Relaxed structures: IrGe

Films of IrGe with (110) faces were cut to different thicknesses. Each has the bulk's composition, and bare surfaces. The in-plane lattice was held at the bulk's, and all atoms relaxed.

IrGe (Pnma), relaxed in PBEsol:
{"group": "Pnma", "cell": {"a": 5.55, "b": 3.559, "c": 6.247}, "sites": [["Ge", "4c", 0.1904, 0.25, 0.4215], ["Ir", "4c", 0.0045, 0.25, 0.7943]]}

The (110) surface of IrGe (Pnma), 4.5 Å film, relaxed in PBEsol:
12
Lattice="6.5935 0 0 0 6.2469 0 0 0 17.137" pbc="T T F"
Ge 4.943 6.026 6.876
Ge 2.5 3.612 7.222
Ge 6.297 2.607 7.41
Ir 0.423 4.935 7.42
Ir 3.947 1.745 7.763
Ir 1.529 1.164 8.452
Ir 4.65 4.288 8.685
Ir 2.231 4.868 9.374
Ir 5.755 1.811 9.717
Ge 6.475 5.73 9.727
Ge 3.679 0.489 9.915
Ge 1.235 2.902 10.261

The (110) surface of IrGe (Pnma), 6.0 Å film, relaxed in PBEsol:
16
Lattice="6.5935 0 0 0 6.2469 0 0 0 18.635" pbc="T T F"
Ge 5.09 6.014 6.846
Ge 2.691 3.724 7.304
Ir 0.527 4.839 7.396
Ge 6.424 2.537 7.503
Ir 4.156 1.799 7.649
Ir 4.745 4.275 8.649
Ir 1.689 1.85 8.868
Ge 3.483 0.121 9.219
Ge 0.359 6.126 9.416
Ir 2.153 4.397 9.767
Ir 5.691 1.971 9.986
Ir 6.28 4.448 10.986
Ge 4.012 3.71 11.132
Ir 3.316 1.408 11.239
Ge 1.151 2.523 11.331
Ge 5.345 0.233 11.789

The (110) surface of IrGe (Pnma), 6.0 Å film, relaxed in r2SCAN:
16
Lattice="6.6179 0 0 0 6.2798 0 0 0 18.635" pbc="T T F"
Ge 5.088 6.047 6.825
Ge 2.677 3.708 7.334
Ir 0.518 4.868 7.353
Ge 6.435 2.573 7.544
Ir 4.181 1.801 7.636
Ir 4.747 4.33 8.616
Ir 1.677 1.842 8.878
Ge 3.493 0.157 9.237
Ge 0.364 6.123 9.398
Ir 2.179 4.438 9.757
Ir 5.728 1.95 10.019
Ir 6.294 4.479 10.999
Ge 4.04 3.707 11.091
Ir 3.339 1.412 11.282
Ge 1.179 2.571 11.301
Ge 5.387 0.233 11.81

The (110) surface of IrGe (Pnma), 7.5 Å film, relaxed in PBEsol:
20
Lattice="6.5935 0 0 0 6.2469 0 0 0 20.133" pbc="T T F"
Ge 5.242 5.996 6.729
Ir 4.278 1.831 7.393
Ge 6.509 2.648 7.586
Ir 0.697 5.004 7.578
Ge 2.624 3.555 7.798
Ir 1.636 1.214 8.504
Ir 4.852 4.326 8.628
Ge 3.932 0.352 9.199
Ge 0.003 5.83 9.734
Ir 2.324 4.949 10.007
Ir 5.775 1.825 10.126
Ge 1.503 2.707 10.399
Ge 4.168 3.475 10.934
Ir 3.247 1.203 11.505
Ir 6.463 4.338 11.629
Ge 5.475 0.432 12.336
Ge 1.591 5.772 12.547
Ir 0.809 1.881 12.555
Ir 3.822 4.954 12.74
Ge 2.857 2.873 13.404

The (110) surface of IrGe (Pnma), 7.5 Å film, relaxed in r2SCAN:
20
Lattice="6.6179 0 0 0 6.2798 0 0 0 20.133" pbc="T T F"
Ge 5.19 6.023 6.683
Ir 4.213 1.827 7.305
Ir 0.625 5 7.511
Ge 6.424 2.645 7.621
Ge 2.566 3.548 7.791
Ir 1.559 1.255 8.518
Ir 4.803 4.392 8.557
Ge 3.906 0.421 9.191
Ge 6.596 5.837 9.682
Ir 2.34 4.946 9.944
Ir 5.79 1.806 10.189
Ge 1.534 2.697 10.451
Ge 4.223 3.56 10.942
Ir 3.327 1.252 11.576
Ir 6.571 4.395 11.615
Ge 5.564 0.408 12.342
Ge 1.706 5.785 12.512
Ir 0.887 1.86 12.622
Ir 3.917 4.966 12.828
Ge 2.939 2.883 13.45

The (110) surface of IrGe (Pnma), 9.0 Å film, relaxed in PBEsol:
24
Lattice="6.5935 0 0 0 6.2469 0 0 0 21.631" pbc="T T F"
Ge 5.058 6.026 6.694
Ir 4.115 1.852 7.371
Ir 0.544 4.997 7.427
Ge 6.367 2.656 7.557
Ge 2.492 3.6 7.798
Ir 1.53 1.296 8.522
Ir 4.73 4.395 8.587
Ge 3.81 0.424 9.25
Ge 6.578 5.809 9.605
Ir 5.718 1.886 9.999
Ir 2.309 4.881 10.001
Ge 1.518 2.583 10.619
Ge 4.245 3.664 11.012
Ir 3.454 1.366 11.631
Ir 0.045 4.361 11.633
Ge 5.779 0.438 12.026
Ge 1.953 5.823 12.381
Ir 1.034 1.852 13.044
Ir 4.234 4.951 13.109
Ge 3.271 2.647 13.833
Ge 5.989 3.591 14.074
Ir 5.219 1.25 14.204
Ir 1.648 4.395 14.26
Ge 0.705 0.221 14.937

The (110) surface of IrGe (Pnma), 9.0 Å film, relaxed in r2SCAN:
24
Lattice="6.6179 0 0 0 6.2798 0 0 0 21.631" pbc="T T F"
Ge 5.068 6.037 6.664
Ir 4.121 1.841 7.307
Ir 0.531 4.976 7.397
Ge 6.359 2.642 7.577
Ge 2.504 3.598 7.827
Ir 1.524 1.328 8.551
Ir 4.743 4.428 8.557
Ge 3.825 0.438 9.213
Ge 6.612 5.834 9.577
Ir 5.725 1.862 10.026
Ir 2.339 4.911 9.995
Ge 1.517 2.611 10.636
Ge 4.268 3.669 10.995
Ir 3.446 1.369 11.636
Ir 0.059 4.418 11.605
Ge 5.791 0.445 12.054
Ge 1.959 5.841 12.418
Ir 1.041 1.852 13.074
Ir 4.261 4.951 13.08
Ge 3.28 2.682 13.804
Ge 6.044 3.638 14.054
Ir 5.254 1.304 14.234
Ir 1.664 4.439 14.324
Ge 0.717 0.243 14.967
